Relaxed structures: ZrCoNiSn

In ZrCoNiSn, one Co atom in 8 was replaced by Fe, Pd or Ir. All runs used one cell of 32 atoms, in which the atoms and the lattice relaxed.

ZrCoNiSn (F-43m), relaxed in PBEsol:
{"group": "F-43m", "cell": {"a": 6.206}, "sites": [["Co", "4d", 0.25, 0.25, 0.75], ["Ni", "4c", 0.25, 0.25, 0.25], ["Sn", "4b", 0, 0, 0.5], ["Zr", "4a", 0, 0, 0]]}

ZrCoNiSn (F-43m), relaxed in r2SCAN+rVV10 (doubtful: a missing or small moment may come from starting with too little spin, or none):
{"group": "F-43m", "cell": {"a": 6.22}, "sites": [["Co", "4d", 0.25, 0.25, 0.75], ["Ni", "4c", 0.25, 0.25, 0.25], ["Sn", "4b", 0, 0, 0.5], ["Zr", "4a", 0, 0, 0]]}

ZrCoNiSn (F-43m), relaxed in HSE06:
{"group": "F-43m", "cell": {"a": 6.22}, "sites": [["Co", "4d", 0.25, 0.25, 0.75], ["Ni", "4c", 0.25, 0.25, 0.25], ["Sn", "4b", 0, 0, 0.5], ["Zr", "4a", 0, 0, 0]]}

ZrCoNiSn (F-43m), relaxed in HISS:
{"group": "F-43m", "cell": {"a": 6.193}, "sites": [["Co", "4d", 0.25, 0.25, 0.75], ["Ni", "4c", 0.25, 0.25, 0.25], ["Sn", "4b", 0, 0, 0.5], ["Zr", "4a", 0, 0, 0]]}

Fe substituting for Co in ZrCoNiSn (F-43m), 1 in 8, spin-polarized, relaxed in r2SCAN (doubtful: the cells may be in different spin or electronic states, so their differences needn't come from the stated change):
{"group": "F-43m", "cell": {"a": 12.594}, "sites": [["Co", "4c", 0.25, 0.25, 0.25], ["Co", "24f", 0, 0, 0.2497], ["Fe", "4d", 0.25, 0.25, 0.75], ["Ni", "4a", 0, 0, 0], ["Ni", "4b", 0, 0, 0.5], ["Ni", "24g", 0.0017, 0.25, 0.25], ["Sn", "16e", 0.1251, 0.1251, 0.3749], ["Sn", "16e", 0.126, 0.126, 0.874], ["Zr", "16e", 0.1246, 0.1246, 0.6246], ["Zr", "16e", 0.1247, 0.1247, 0.1247]]}

Fe substituting for Co in ZrCoNiSn (F-43m), 1 in 8, spin-polarized, relaxed in PBEsol:
{"group": "F-43m", "cell": {"a": 12.422}, "sites": [["Co", "4c", 0.25, 0.25, 0.25], ["Co", "24f", 0, 0, 0.25], ["Fe", "4d", 0.25, 0.25, 0.75], ["Ni", "4a", 0, 0, 0], ["Ni", "4b", 0, 0, 0.5], ["Ni", "24g", 0.0011, 0.25, 0.75], ["Sn", "16e", 0.1253, 0.1253, 0.8747], ["Sn", "16e", 0.1253, 0.1253, 0.3747], ["Zr", "16e", 0.124, 0.124, 0.624], ["Zr", "16e", 0.1245, 0.1245, 0.1245]]}

Fe substituting for Co in ZrCoNiSn (F-43m), 1 in 8, spin-polarized, relaxed in r2SCAN+rVV10 (doubtful: the cells may be in different spin or electronic states, so their differences needn't come from the stated change):
{"group": "F-43m", "cell": {"a": 12.549}, "sites": [["Co", "4c", 0.25, 0.25, 0.25], ["Co", "24f", 0, 0, 0.2497], ["Fe", "4d", 0.25, 0.25, 0.75], ["Ni", "4a", 0, 0, 0], ["Ni", "4b", 0, 0, 0.5], ["Ni", "24g", 0.0016, 0.25, 0.25], ["Sn", "16e", 0.125, 0.125, 0.375], ["Sn", "16e", 0.126, 0.126, 0.874], ["Zr", "16e", 0.1246, 0.1246, 0.6246], ["Zr", "16e", 0.1247, 0.1247, 0.1247]]}

Pd substituting for Co in ZrCoNiSn (F-43m), 1 in 8, spin-polarized, relaxed in r2SCAN (doubtful: the cells may be in different spin or electronic states, so their differences needn't come from the stated change):
{"group": "F-43m", "cell": {"a": 12.628}, "sites": [["Co", "4c", 0.25, 0.25, 0.25], ["Co", "24f", 0, 0, 0.2491], ["Ni", "4a", 0, 0, 0], ["Ni", "4b", 0, 0, 0.5], ["Ni", "24g", 0.0033, 0.25, 0.25], ["Pd", "4d", 0.25, 0.25, 0.75], ["Sn", "16e", 0.1237, 0.1237, 0.8763], ["Sn", "16e", 0.1254, 0.1254, 0.3746], ["Zr", "16e", 0.1227, 0.1227, 0.6227], ["Zr", "16e", 0.1256, 0.1256, 0.1256]]}

Pd substituting for Co in ZrCoNiSn (F-43m), 1 in 8, spin-polarized, relaxed in PBEsol:
{"group": "F-43m", "cell": {"a": 12.464}, "sites": [["Co", "4c", 0.25, 0.25, 0.25], ["Co", "24f", 0, 0, 0.2516], ["Ni", "4a", 0, 0, 0], ["Ni", "4b", 0, 0, 0.5], ["Ni", "24g", 0.0006, 0.25, 0.25], ["Pd", "4d", 0.25, 0.25, 0.75], ["Sn", "16e", 0.1227, 0.1227, 0.8773], ["Sn", "16e", 0.1259, 0.1259, 0.3741], ["Zr", "16e", 0.122, 0.122, 0.622], ["Zr", "16e", 0.1252, 0.1252, 0.1252]]}

Pd substituting for Co in ZrCoNiSn (F-43m), 1 in 8, spin-polarized, relaxed in r2SCAN+rVV10 (doubtful: the cells may be in different spin or electronic states, so their differences needn't come from the stated change):
{"group": "F-43m", "cell": {"a": 12.583}, "sites": [["Co", "4c", 0.25, 0.25, 0.25], ["Co", "24f", 0, 0, 0.2491], ["Ni", "4a", 0, 0, 0], ["Ni", "4b", 0, 0, 0.5], ["Ni", "24g", 0.0031, 0.25, 0.25], ["Pd", "4d", 0.25, 0.25, 0.75], ["Sn", "16e", 0.1237, 0.1237, 0.8763], ["Sn", "16e", 0.1254, 0.1254, 0.3746], ["Zr", "16e", 0.1227, 0.1227, 0.6227], ["Zr", "16e", 0.1256, 0.1256, 0.1256]]}

Ir substituting for Co in ZrCoNiSn (F-43m), 1 in 8, relaxed in r2SCAN (doubtful: a missing or small moment may come from starting with too little spin, or none):
{"group": "F-43m", "cell": {"a": 12.529}, "sites": [["Co", "4c", 0.25, 0.25, 0.25], ["Co", "24f", 0, 0, 0.2501], ["Ir", "4d", 0.25, 0.25, 0.75], ["Ni", "4a", 0, 0, 0], ["Ni", "4b", 0, 0, 0.5], ["Ni", "24g", 0.0012, 0.25, 0.75], ["Sn", "16e", 0.1221, 0.1221, 0.8779], ["Sn", "16e", 0.1256, 0.1256, 0.3744], ["Zr", "16e", 0.1229, 0.1229, 0.6229], ["Zr", "16e", 0.1257, 0.1257, 0.1257]]}

Ir substituting for Co in ZrCoNiSn (F-43m), 1 in 8, relaxed in PBEsol:
{"group": "F-43m", "cell": {"a": 12.46}, "sites": [["Co", "4c", 0.25, 0.25, 0.25], ["Co", "24f", 0, 0, 0.2501], ["Ir", "4d", 0.25, 0.25, 0.75], ["Ni", "4a", 0, 0, 0], ["Ni", "4b", 0, 0, 0.5], ["Ni", "24g", 0.0021, 0.25, 0.75], ["Sn", "16e", 0.122, 0.122, 0.878], ["Sn", "16e", 0.1257, 0.1257, 0.3743], ["Zr", "16e", 0.1228, 0.1228, 0.6228], ["Zr", "16e", 0.1258, 0.1258, 0.1258]]}

Ir substituting for Co in ZrCoNiSn (F-43m), 1 in 8, relaxed in r2SCAN+rVV10 (doubtful: a missing or small moment may come from starting with too little spin, or none):
{"group": "F-43m", "cell": {"a": 12.488}, "sites": [["Co", "4c", 0.25, 0.25, 0.25], ["Co", "24f", 0, 0, 0.2501], ["Ir", "4d", 0.25, 0.25, 0.75], ["Ni", "4a", 0, 0, 0], ["Ni", "4b", 0, 0, 0.5], ["Ni", "24g", 0.0015, 0.25, 0.75], ["Sn", "16e", 0.1221, 0.1221, 0.8779], ["Sn", "16e", 0.1257, 0.1257, 0.3743], ["Zr", "16e", 0.1228, 0.1228, 0.6228], ["Zr", "16e", 0.1257, 0.1257, 0.1257]]}

Ir substituting for Co in ZrCoNiSn (F-43m), 1 in 8, relaxed in HSE06:
{"group": "F-43m", "cell": {"a": 12.489}, "sites": [["Co", "4c", 0.25, 0.25, 0.25], ["Co", "24f", 0, 0, 0.2501], ["Ir", "4d", 0.25, 0.25, 0.75], ["Ni", "4a", 0, 0, 0], ["Ni", "4b", 0, 0, 0.5], ["Ni", "24g", 0.0013, 0.25, 0.75], ["Sn", "16e", 0.1222, 0.1222, 0.8778], ["Sn", "16e", 0.1258, 0.1258, 0.3742], ["Zr", "16e", 0.1228, 0.1228, 0.6228], ["Zr", "16e", 0.1257, 0.1257, 0.1257]]}

Ir substituting for Co in ZrCoNiSn (F-43m), 1 in 8, relaxed in HISS:
{"group": "F-43m", "cell": {"a": 12.436}, "sites": [["Co", "4c", 0.25, 0.25, 0.25], ["Co", "24f", 0, 0, 0.25], ["Ir", "4d", 0.25, 0.25, 0.75], ["Ni", "4a", 0, 0, 0], ["Ni", "4b", 0, 0, 0.5], ["Ni", "24g", 0.0018, 0.25, 0.75], ["Sn", "16e", 0.1222, 0.1222, 0.8778], ["Sn", "16e", 0.1259, 0.1259, 0.3741], ["Zr", "16e", 0.1227, 0.1227, 0.6227], ["Zr", "16e", 0.1257, 0.1257, 0.1257]]}
